Relaxed structures: RbGeCl3

The crystal structure of RbGeCl3 was changed from R-3 to Amm2, Cmcm or Pmn21. The composition was held, and the atoms and the lattice relaxed within each structure's symmetry.

RbGeCl3 (R-3), relaxed in PBEsol (GPAW) (doubtful: two programs disagree under PBEsol):
{"group": "R-3", "cell": {"a": 7.636, "c": 20.252}, "sites": [["Cl", "18f", 0.0211, 0.2698, 0.2599], ["Ge", "6c", 0, 0, 0.3264], ["Rb", "6c", 0, 0, 0.1296]]}

RbGeCl3 (Amm2), unstable to distortion according to a learned potential, relaxed in PBEsol (GPAW):
{"group": "Amm2", "cell": {"a": 5.211, "b": 10.263, "c": 10.343}, "sites": [["Cl", "2b", 0.5, 0, 0.3254], ["Cl", "2b", 0.5, 0, 0.747], ["Cl", "4d", 0, 0.2494, 0.2847], ["Cl", "4e", 0.5, 0.2106, 0.0458], ["Ge", "4e", 0.5, 0.2476, 0.2791], ["Rb", "2a", 0, 0, 0.0262], ["Rb", "2a", 0, 0, 0.5352]]}

RbGeCl3 (Amm2), unstable to distortion according to a learned potential, relaxed in r2SCAN (VASP):
{"group": "Amm2", "cell": {"a": 5.293, "b": 10.372, "c": 10.638}, "sites": [["Cl", "2b", 0.5, 0, 0.332], ["Cl", "2b", 0.5, 0, 0.7421], ["Cl", "4d", 0, 0.2481, 0.2838], ["Cl", "4e", 0.5, 0.2043, 0.0575], ["Ge", "4e", 0.5, 0.2443, 0.275], ["Rb", "2a", 0, 0, 0.0111], ["Rb", "2a", 0, 0, 0.5355]]}

RbGeCl3 (Cmcm), unstable to distortion according to a learned potential, relaxed in PBEsol (GPAW):
{"group": "Cmcm", "cell": {"a": 3.959, "b": 13.221, "c": 10.165}, "sites": [["Cl", "4c", 0, 0.0488, 0.25], ["Cl", "8f", 0, 0.3677, 0.0419], ["Ge", "4a", 0, 0, 0], ["Rb", "4c", 0, 0.2541, 0.75]]}

RbGeCl3 (Cmcm), unstable to distortion according to a learned potential, relaxed in r2SCAN (VASP):
{"group": "Cmcm", "cell": {"a": 4.007, "b": 13.435, "c": 10.256}, "sites": [["Cl", "4c", 0, 0.0495, 0.25], ["Cl", "8f", 0, 0.3686, 0.0426], ["Ge", "4a", 0, 0, 0], ["Rb", "4c", 0, 0.2537, 0.75]]}

RbGeCl3 (Pmn21), unstable to distortion according to a learned potential, relaxed in PBEsol (GPAW) (doubtful: two programs disagree under PBEsol):
{"group": "Pmn2_1", "cell": {"a": 3.996, "b": 9.219, "c": 7.66}, "sites": [["Cl", "2a", 0, 0.0922, 0.5622], ["Cl", "2a", 0, 0.6251, 0.2299], ["Cl", "2a", 0, 0.7092, 0.7723], ["Ge", "2a", 0, 0.342, 0.493], ["Rb", "2a", 0, 0.173, 0.9725]]}

RbGeCl3 (Pmn21), unstable to distortion according to a learned potential, relaxed in r2SCAN (VASP) (doubtful: two programs disagree under PBEsol):
{"group": "Pmn2_1", "cell": {"a": 4.039, "b": 9.35, "c": 7.872}, "sites": [["Cl", "2a", 0, 0.0902, 0.5638], ["Cl", "2a", 0, 0.6309, 0.2254], ["Cl", "2a", 0, 0.7172, 0.7748], ["Ge", "2a", 0, 0.3331, 0.494], ["Rb", "2a", 0, 0.1776, 0.972]]}
